Relaxed structures: GeO2

In GeO2, one O atom in 18 was replaced by N or Br. All runs used one cell of 27 atoms, in which the atoms and the lattice relaxed.

N substituting for O in GeO2 (P3121), 1 in 18, spin-polarized, relaxed in PBE (Quantum ESPRESSO):
27
Lattice="2.5505 -4.383 -5.7656 -5.1656 -0.0145 -5.783 2.561 4.3725 -5.7528" pbc="T T T"
Ge -1.226 1.953 -13.465
N 0.515 1.58 -12.955
O 0.439 -1.723 -12.098
O -2.142 2.637 -12.104
Ge -1.214 -2.005 -11.542
O -1.815 -0.425 -11.02
O 3.3 -0.428 -11.01
O -1.298 -3.061 -10.121
O 1.249 1.313 -10.128
Ge -2.825 -0.006 -9.625
Ge 2.294 -0.016 -9.611
O 1.259 -1.352 -9.098
O -1.274 3.039 -9.1
O 0.777 -3.972 -8.197
O -1.828 0.403 -8.213
O 3.259 0.415 -8.195
Ge 1.381 -2.397 -7.669
Ge -1.198 1.974 -7.687
O 3.042 -2.663 -7.122
O 0.453 1.695 -7.124
O 0.489 -1.693 -6.307
Ge -1.183 -1.975 -5.779
Ge 1.367 2.384 -5.772
O -1.773 -0.397 -5.227
O 1.287 1.33 -4.347
Ge -2.787 0.007 -3.829
O 1.299 -1.327 -3.339

Br substituting for O in GeO2 (P3121), 1 in 18, relaxed in PBE (Quantum ESPRESSO):
27
Lattice="2.6287 -4.3593 -5.8603 -5.626 -0.0374 -5.9981 2.6679 4.3634 -5.8441" pbc="T T T"
Ge -1.867 1.987 -14.011
Br 0.332 1.501 -12.964
O 0.085 -1.747 -12.587
Ge -1.511 -2.087 -11.906
O -2.131 -0.508 -11.375
O 3.058 -0.51 -11.327
O -1.405 -3.107 -10.447
Ge -3.188 -0.002 -10.042
O 1.569 1.455 -9.94
Ge 2.386 -0.127 -9.737
O -1.262 3.035 -9.348
O 1.304 -1.404 -9.175
O -2.204 0.426 -8.623
O 3.549 0.286 -8.459
O 0.525 -3.849 -8.197
Ge -1.493 1.922 -7.98
Ge 1.427 -2.399 -7.701
O 3.082 -2.784 -7.171
O 0.038 1.476 -7.197
O 2.622 2.744 -6.86
O 0.676 -1.546 -6.321
Ge 1.109 2.308 -6.05
Ge -0.876 -1.8 -5.482
O -1.641 -0.254 -5.084
O 1.422 1.39 -4.563
Ge -2.909 0.079 -3.87
O 1.276 -1.238 -3.58
